Relaxed structures: InAl4N5

Hydrostatic pressure was applied to InAl4N5. The atoms and the lattice relaxed at each pressure.

InAl4N5 (R-3m), relaxed in r2SCAN (VASP):
{"group": "R-3m", "cell": {"a": 2.941, "c": 36.411}, "sites": [["Al", "6c", 0, 0, 0.0956], ["Al", "6c", 0, 0, 0.3015], ["In", "3b", 0, 0, 0.5], ["N", "3a", 0, 0, 0], ["N", "6c", 0, 0, 0.2073], ["N", "6c", 0, 0, 0.397]]}

InAl4N5 (R-3m), relaxed in LDA (VASP):
{"group": "R-3m", "cell": {"a": 2.925, "c": 36.2}, "sites": [["Al", "6c", 0, 0, 0.0957], ["Al", "6c", 0, 0, 0.3015], ["In", "3b", 0, 0, 0.5], ["N", "3a", 0, 0, 0], ["N", "6c", 0, 0, 0.2072], ["N", "6c", 0, 0, 0.397]]}

InAl4N5 (R-3m), relaxed in SCAN+rVV10 (VASP):
{"group": "R-3m", "cell": {"a": 2.934, "c": 36.323}, "sites": [["Al", "6c", 0, 0, 0.0956], ["Al", "6c", 0, 0, 0.3015], ["In", "3b", 0, 0, 0.5], ["N", "3a", 0, 0, 0], ["N", "6c", 0, 0, 0.2073], ["N", "6c", 0, 0, 0.397]]}

InAl4N5 (R-3m), at 4 GPa, relaxed in r2SCAN (VASP):
{"group": "R-3m", "cell": {"a": 2.926, "c": 36.231}, "sites": [["Al", "6c", 0, 0, 0.0956], ["Al", "6c", 0, 0, 0.3015], ["In", "3b", 0, 0, 0.5], ["N", "3a", 0, 0, 0], ["N", "6c", 0, 0, 0.2073], ["N", "6c", 0, 0, 0.397]]}

InAl4N5 (R-3m), at 4 GPa, relaxed in PBEsol (Quantum ESPRESSO):
{"group": "R-3m", "cell": {"a": 2.929, "c": 36.264}, "sites": [["Al", "6c", 0, 0, 0.0956], ["Al", "6c", 0, 0, 0.3015], ["In", "3b", 0, 0, 0.5], ["N", "3a", 0, 0, 0], ["N", "6c", 0, 0, 0.2073], ["N", "6c", 0, 0, 0.397]]}

InAl4N5 (R-3m), at 4 GPa, relaxed in LDA (VASP):
{"group": "R-3m", "cell": {"a": 2.91, "c": 36.023}, "sites": [["Al", "6c", 0, 0, 0.0957], ["Al", "6c", 0, 0, 0.3015], ["In", "3b", 0, 0, 0.5], ["N", "3a", 0, 0, 0], ["N", "6c", 0, 0, 0.2072], ["N", "6c", 0, 0, 0.397]]}

InAl4N5 (R-3m), at 4 GPa, relaxed in SCAN+rVV10 (VASP):
{"group": "R-3m", "cell": {"a": 2.919, "c": 36.15}, "sites": [["Al", "6c", 0, 0, 0.0956], ["Al", "6c", 0, 0, 0.3015], ["In", "3b", 0, 0, 0.5], ["N", "3a", 0, 0, 0], ["N", "6c", 0, 0, 0.2073], ["N", "6c", 0, 0, 0.397]]}

InAl4N5 (R-3m), at 8 GPa, relaxed in r2SCAN (VASP):
{"group": "R-3m", "cell": {"a": 2.912, "c": 36.063}, "sites": [["Al", "6c", 0, 0, 0.0955], ["Al", "6c", 0, 0, 0.3015], ["In", "3b", 0, 0, 0.5], ["N", "3a", 0, 0, 0], ["N", "6c", 0, 0, 0.2074], ["N", "6c", 0, 0, 0.3969]]}

InAl4N5 (R-3m), at 8 GPa, relaxed in PBEsol (Quantum ESPRESSO):
{"group": "R-3m", "cell": {"a": 2.914, "c": 36.086}, "sites": [["Al", "6c", 0, 0, 0.0956], ["Al", "6c", 0, 0, 0.3015], ["In", "3b", 0, 0, 0.5], ["N", "3a", 0, 0, 0], ["N", "6c", 0, 0, 0.2073], ["N", "6c", 0, 0, 0.397]]}

InAl4N5 (R-3m), at 8 GPa, relaxed in LDA (VASP):
{"group": "R-3m", "cell": {"a": 2.896, "c": 35.855}, "sites": [["Al", "6c", 0, 0, 0.0956], ["Al", "6c", 0, 0, 0.3015], ["In", "3b", 0, 0, 0.5], ["N", "3a", 0, 0, 0], ["N", "6c", 0, 0, 0.2073], ["N", "6c", 0, 0, 0.397]]}

InAl4N5 (R-3m), at 8 GPa, relaxed in SCAN+rVV10 (VASP):
{"group": "R-3m", "cell": {"a": 2.905, "c": 35.987}, "sites": [["Al", "6c", 0, 0, 0.0955], ["Al", "6c", 0, 0, 0.3015], ["In", "3b", 0, 0, 0.5], ["N", "3a", 0, 0, 0], ["N", "6c", 0, 0, 0.2074], ["N", "6c", 0, 0, 0.397]]}

InAl4N5 (R-3m), at 12 GPa, relaxed in r2SCAN (VASP):
{"group": "R-3m", "cell": {"a": 2.899, "c": 35.905}, "sites": [["Al", "6c", 0, 0, 0.0955], ["Al", "6c", 0, 0, 0.3015], ["In", "3b", 0, 0, 0.5], ["N", "3a", 0, 0, 0], ["N", "6c", 0, 0, 0.2074], ["N", "6c", 0, 0, 0.3969]]}

InAl4N5 (R-3m), at 12 GPa, relaxed in PBEsol (Quantum ESPRESSO):
{"group": "R-3m", "cell": {"a": 2.901, "c": 35.921}, "sites": [["Al", "6c", 0, 0, 0.0956], ["Al", "6c", 0, 0, 0.3015], ["In", "3b", 0, 0, 0.5], ["N", "3a", 0, 0, 0], ["N", "6c", 0, 0, 0.2074], ["N", "6c", 0, 0, 0.3969]]}

InAl4N5 (R-3m), at 12 GPa, relaxed in LDA (VASP):
{"group": "R-3m", "cell": {"a": 2.883, "c": 35.7}, "sites": [["Al", "6c", 0, 0, 0.0956], ["Al", "6c", 0, 0, 0.3015], ["In", "3b", 0, 0, 0.5], ["N", "3a", 0, 0, 0], ["N", "6c", 0, 0, 0.2073], ["N", "6c", 0, 0, 0.397]]}

InAl4N5 (R-3m), at 12 GPa, relaxed in SCAN+rVV10 (VASP):
{"group": "R-3m", "cell": {"a": 2.892, "c": 35.835}, "sites": [["Al", "6c", 0, 0, 0.0955], ["Al", "6c", 0, 0, 0.3015], ["In", "3b", 0, 0, 0.5], ["N", "3a", 0, 0, 0], ["N", "6c", 0, 0, 0.2074], ["N", "6c", 0, 0, 0.3969]]}
